Relaxed structures: Sb2SSeTe

One point defect at a time was put into a sheet of Sb2SSeTe: S vacancy (site 1 of 2); Se-on-S antisite (site 2 of 2); Se vacancy. The perfect cell has 20 atoms. Its lattice was held, and the atoms relaxed.

A sheet of Sb2SSeTe, relaxed in PBEsol:
20
Lattice="6.9821 4.036 0 -6.9821 4.036 0 0 0 20.0976" pbc="T T F"
Te -2.324 4.036 6.56
Te 4.659 4.036 6.56
Se 1.167 2.018 6.83
Se 1.167 6.054 6.83
Sb -1.135 2.018 8.335
Sb -1.135 6.054 8.335
Sb -4.675 4.036 8.375
Sb 2.307 4.036 8.375
S 0 0 10.049
S -3.491 2.018 10.049
S 3.491 2.018 10.049
S 0 4.036 10.049
Sb -2.307 4.036 11.723
Sb 4.675 4.036 11.723
Sb 1.135 2.018 11.762
Sb 1.135 6.054 11.762
Se -1.167 2.018 13.268
Se -1.167 6.054 13.268
Te -4.659 4.036 13.538
Te 2.324 4.036 13.538

A neutral S vacancy (site 1 of 2) in a sheet of Sb2SSeTe, 20-atom cell, relaxed in PBEsol:
19
Lattice="6.9821 4.036 0 -6.9821 4.036 0 0 0 20.0976" pbc="T T F"
Te 4.668 4.036 6.601
Te -2.318 4.036 6.775
Se 1.157 2.007 6.875
Se 1.157 6.064 6.875
Sb -1.094 1.94 8.439
Sb 2.31 4.036 8.404
Sb -1.094 6.132 8.439
Sb -4.761 4.036 8.463
S -3.491 2.018 10.049
S 3.491 2.018 10.049
S 0 4.036 10.049
Sb 4.761 4.036 11.634
Sb 1.094 1.94 11.659
Sb -2.31 4.036 11.694
Sb 1.094 6.132 11.659
Se -1.157 2.007 13.223
Se -1.157 6.064 13.223
Te 2.318 4.036 13.323
Te -4.668 4.036 13.497

A neutral Se-on-S antisite (site 2 of 2) in a sheet of Sb2SSeTe, 20-atom cell, relaxed in PBEsol:
20
Lattice="6.9821 4.036 0 -6.9821 4.036 0 0 0 20.0976" pbc="T T F"
Te -2.318 4.024 6.545
Te 4.664 4.048 6.545
Se 1.166 6.054 6.729
Se 1.152 2.018 6.812
Sb -4.694 4.009 8.319
Sb 2.288 4.063 8.319
Sb -1.107 6.054 8.282
Sb -1.137 2.018 8.35
S 0 0 10.049
S -3.491 2.018 10.049
Se 3.491 2.018 10.049
S 0 4.036 10.049
Sb 1.137 6.054 11.747
Sb 1.107 2.018 11.815
Sb -2.288 4.009 11.778
Sb 4.694 4.063 11.778
Se -1.152 6.054 13.285
Se -1.166 2.018 13.369
Te -4.664 4.024 13.553
Te 2.318 4.048 13.553

A neutral Se vacancy in a sheet of Sb2SSeTe, 20-atom cell, relaxed in PBEsol:
19
Lattice="6.9821 4.036 0 -6.9821 4.036 0 0 0 20.0976" pbc="T T F"
Te -2.335 4.033 6.583
Te 4.675 4.034 6.571
Se 1.194 2.084 6.838
Se 1.196 6.055 6.862
Sb 2.303 4.011 8.344
Sb -1.133 2.038 8.353
Sb -4.638 4.043 8.394
Sb -1.126 6.057 8.355
S -0.026 4.023 10.015
S 6.955 4.042 10.043
S -3.452 6.02 10.032
S -3.428 2.138 10.126
Sb -2.359 3.931 11.623
Sb 1.167 2.069 11.804
Sb 4.867 3.881 11.765
Sb 0.819 6.127 11.834
Se -1.166 1.964 13.217
Te -4.723 3.993 13.491
Te 2.303 4.115 13.476
